Computed properties of MnFeCl3I (P1)

MnFeCl3I was derived from CuCoCl3I (P1) by replacing Cu by Mn, then replacing Co by Fe.

How was it computed?
We optimised the atoms and lattice with plane-wave PBEsol in our DFT code. For comparison we relaxed it with the machine-learned potential PET-OMat-S and r2SCAN (our DFT code).

Computing times, on virtual CPUs of a shared AMD EPYC server
Method | k-points | One run
PBEsol (our DFT code) | 5×5×5 | 2.3 min on 1 CPU
r2SCAN (our DFT code) | 5×5×5 | 2.6 min on 1 CPU
r2SCAN0 (our DFT code) | 3×3×3 | 2.6 min on 2 CPUs
HSE06 (our DFT code) | 3×3×3 | 2 min on 2 CPUs
PET-OMat-S | n/a | under 1 s on 1 CPU
One run is the wall time to compute the 6-atom cell from scratch, at fixed geometry with those k-points, plus any analysis of its bands, orbitals and charges, which differs between methods. Semilocal runs correct the energies, forces and stresses of r2SCAN0 (our DFT code) and HSE06 (our DFT code) for a coarse k-mesh, and a single run's time leaves them out.

Spin-orbit coupling is left out of the properties listed below, though the crystal holds I. The formation energy's elemental references include the I2 molecule and antiferromagnetic fcc Mn. Bulk MnFeCl3I was computed with parallel spins. At its relaxed geometry under PBEsol, the lower of two antiparallel starts ends about 140 meV per magnetic atom lower, so the moment, gap and stability given are not the ground state's.

Where are the atoms?
The crystal is triclinic (P1). Its primitive cell in extended XYZ format, in Å:
6
Lattice="5.7108 -0.0391 -0.0131 -0.0217 5.9667 0.0026 2.8039 2.6325 5.319" pbc="T T T"
Cl 1.502 1.249 1.295
Cl 4.089 7.175 3.956
Cl 4.169 4.647 1.213
Fe 2.839 5.898 2.563
Mn 2.819 2.631 5.306
I 7.002 4.285 3.886

What is known of its stability?
At 0 K, PBEsol finds no imaginary vibration at the zone centre.

What does the calculation predict?
Property | PBEsol | PET-OMat-S | r2SCAN
Band gap (eV) | 0.00 | n/a | 0.91
Formation energy (eV/atom) | −0.677 | −0.894 | −1.138
Spin moment per atom (μB) | 1.50 | n/a | 1.50
Volume per atom (Å³) | 30.24 | 35.11 | 31.71
Bulk modulus (GPa) | 6 | 5 | 7

It has no band gap in PBEsol. The hybrid HSE06 in the program VASP has no result, as it failed a test of convergence. PBEsol+DMFT in the program w2dynamics has no result, as it moved more charge than its fixed density allows.